Relaxed structures: CsPt2Se3

Biaxial strain was applied to CsPt2Se3 in the (0001) plane. Positive strain is tensile. Indices refer to the conventional cell of the ordered crystal (R-3m). The atoms and the rest of the lattice relaxed, so that the only stress is the imposed one.

CsPt2Se3 (R-3m), relaxed in PBE (GPAW):
{"group": "R-3m", "cell": {"a": 7.552, "c": 21.839}, "sites": [["Cs", "6c", 0, 0, 0.1998], ["Pt", "3a", 0, 0, 0], ["Pt", "9e", 0, 0.5, 0], ["Se", "18h", 0.0087, 0.5044, 0.2773]]}

CsPt2Se3 (R-3m), -0.5% biaxial strain in the (0001) plane, relaxed in PBE (GPAW):
{"group": "R-3m", "cell": {"a": 7.511, "c": 21.962}, "sites": [["Cs", "6c", 0, 0, 0.2001], ["Pt", "3a", 0, 0, 0], ["Pt", "9e", 0, 0.5, 0], ["Se", "18h", 0.0083, 0.5042, 0.277]]}

CsPt2Se3 (R-3m), +0.5% biaxial strain in the (0001) plane, relaxed in PBE (GPAW):
{"group": "R-3m", "cell": {"a": 7.586, "c": 21.736}, "sites": [["Cs", "6c", 0, 0, 0.1995], ["Pt", "3a", 0, 0, 0], ["Pt", "9e", 0, 0.5, 0], ["Se", "18h", 0.0091, 0.5046, 0.2775]]}

CsPt2Se3 (R-3m), +1% biaxial strain in the (0001) plane, relaxed in PBE (GPAW):
{"group": "R-3m", "cell": {"a": 7.624, "c": 21.625}, "sites": [["Cs", "6c", 0, 0, 0.1993], ["Pt", "3a", 0, 0, 0], ["Pt", "9e", 0, 0.5, 0], ["Se", "18h", 0.0096, 0.5048, 0.2779]]}

CsPt2Se3 (R-3m), +1% biaxial strain in the (0001) plane, other dimensions held, relaxed in PBE (GPAW):
{"group": "R-3m", "cell": {"a": 7.624, "c": 21.866}, "sites": [["Cs", "6c", 0, 0, 0.1999], ["Pt", "3a", 0, 0, 0], ["Pt", "9e", 0, 0.5, 0], ["Se", "18h", 0.0094, 0.5047, 0.2784]]}
